Relaxed structures: AlVO4

In AlVO4, one Al atom in 8 was replaced by Ge or Pb. All runs used one cell of 48 atoms, in which the atoms and the lattice relaxed.

Pb substituting for Al in AlVO4 (F-43m), 1 in 8, spin-polarized, relaxed in r2SCAN:
48
Lattice="-5.4303 5.4354 7.8536 5.4746 5.4381 7.8828 0.0027 10.9077 -0.0241" pbc="T T T"
Al -2.246 13.396 3.602
Al 2.266 8.401 3.662
O -1.012 13.514 4.832
O 1.041 8.14 4.878
O 1.635 14.21 5.33
O -1.64 7.568 5.371
V 0.177 13.697 6.033
V -0.15 7.97 6.08
O -4.306 15.037 6.607
O 4.283 7.021 6.737
O 0.419 12.202 6.805
O -0.313 9.439 6.917
O 0.291 6.739 7.165
O -0.313 14.854 7.176
Pb 5.385 5.503 7.891
Al 0.093 10.85 7.861
Al -0.057 16.273 8.168
O -3.921 10.627 8.481
O 4.192 11.225 8.614
O 1.515 10.51 8.813
O -1.248 11.244 8.91
O 3.912 15.194 8.969
O -4.106 6.605 9.135
O -1.495 16.575 9.107
O 1.281 16.019 9.26
V 2.963 10.721 9.675
V -2.766 11.057 9.65
V 2.763 15.809 10.066
V -2.866 16.845 10.072
O 3.417 9.24 10.373
O -3.228 12.53 10.357
O 3.351 17.309 10.632
O -3.433 15.361 10.7
O -2.661 9.849 10.843
O 2.723 11.886 10.89
O 2.573 14.704 11.348
O -2.492 17.941 11.319
Al -2.474 8.623 12.072
Al 2.527 13.127 12.101
O -1.578 13.866 12.249
O 1.649 18.949 12.226
O 0.994 12.946 12.928
O -0.959 19.748 12.902
V -0.474 13.593 13.516
V 0.556 19.233 13.499
O -0.178 15.044 14.349
O 0.371 17.824 14.429
Al 0.127 16.399 15.405

Pb substituting for Al in AlVO4 (F-43m), 1 in 8, spin-polarized, relaxed in PBEsol:
48
Lattice="-5.5364 5.5391 7.9739 5.5567 5.5373 7.9896 -0.0019 11.0965 -0.0142" pbc="T T T"
Al 2.493 8.608 3.789
Al -2.481 13.57 3.755
O -1.102 13.663 4.833
O 1.116 8.455 4.862
O -1.624 8.086 5.193
O 1.623 14.101 5.194
V -0.136 8.263 5.996
V 0.138 13.85 5.981
O -4.496 15.197 6.736
O 4.485 7.126 6.842
O 0.244 12.445 6.927
O 0.162 6.892 6.954
O -0.204 9.632 6.995
O -0.202 15.173 6.99
Pb 5.514 5.566 7.987
Al -5.501 11.134 7.953
Al 0.047 11.059 7.976
Al -0.045 16.603 7.994
O -4.071 10.931 8.948
O 1.479 10.853 8.96
O -1.332 11.302 9.023
O 4.207 11.286 9.034
O -1.476 16.814 8.98
O 3.973 15.581 9.103
O 1.333 16.44 9.061
O -4.1 6.593 9.221
V 2.835 10.945 9.976
V -2.743 11.228 9.964
V 2.696 16.195 10.05
V -2.767 17.065 10.06
O 3.196 17.679 10.729
O 3.04 9.455 10.766
O -2.956 12.714 10.759
O -3.223 15.579 10.762
O -2.595 9.974 11.103
O 2.6 12.181 11.119
O -2.338 18.205 11.248
O 2.352 15.048 11.26
Al -2.474 8.598 12.181
Al 2.491 13.566 12.189
O -1.557 14.316 12.679
O 1.588 18.987 12.67
O 1.062 13.429 13.202
O -1.045 19.842 13.172
V -0.415 13.942 13.885
V 0.449 19.396 13.866
O -0.15 15.29 14.888
O 0.219 18.099 14.942
